Crystal record: MoNiGe (Pnma)

MoNiGe was modelled from NbCoGe (Pnma) by replacing Nb by Mo, then replacing Co by Ni.

The geometry is from r2SCAN (VASP, 500 eV cutoff) under symmetry constraints. Values from PBEsol (VASP) and the machine-learned potential PET-OMat-S follow a separate relaxation.

Computing times, on virtual CPUs of a shared Intel Xeon server
Method | k-points | One run
r2SCAN (VASP) | 5×8×5 | not given
r2SCAN (GPAW) | 5×8×5 | 5.9 min on 8 CPUs
PBEsol (VASP) | 5×8×5 | not given
OFR2 (VASP) | 5×8×5 | not given
PET-OMat-S | n/a | under 1 s on 1 CPU
One run is the wall time to compute the 12-atom cell from scratch, at fixed geometry with those k-points, plus any analysis of its bands, orbitals and charges, which differs between methods.

The properties listed below are for a state with no moment on Ni. The density of states is a broadened average over interpolated bands, and can be 20% or more from the value at the Fermi level itself.

The crystal is orthorhombic (Pnma). Its primitive cell in extended XYZ format, in Å:
12
Lattice="6.1711 0 0 0 3.6403 0 0 0 7.1652" pbc="T T T"
Ni 4.061 0.91 0.488
Ni 2.11 2.73 6.677
Ni 5.195 2.73 4.071
Ni 0.976 0.91 3.095
Ge 4.848 0.91 2.684
Ge 1.324 2.73 4.481
Ge 4.409 2.73 6.267
Ge 1.762 0.91 0.898
Mo 3.21 0.91 4.736
Mo 2.961 2.73 2.43
Mo 6.047 2.73 1.153
Mo 0.124 0.91 6.012

At 0 K, PET-OMat-S finds no imaginary vibration in a supercell of 48 atoms.

Property | r2SCAN | PBEsol | PET-OMat-S
Formation energy (eV/atom) | −0.188 | −0.255 | −0.183
Volume per atom (Å³) | 13.41 | 13.22 | 13.62
Bulk modulus (GPa) | n/a | n/a | 205
Density of states within 0.4 eV of E_F (states/eV per atom) | 0.65 | 0.75 | n/a

It has no band gap in r2SCAN, and the states at the Fermi level are mainly Mo d and Ni d.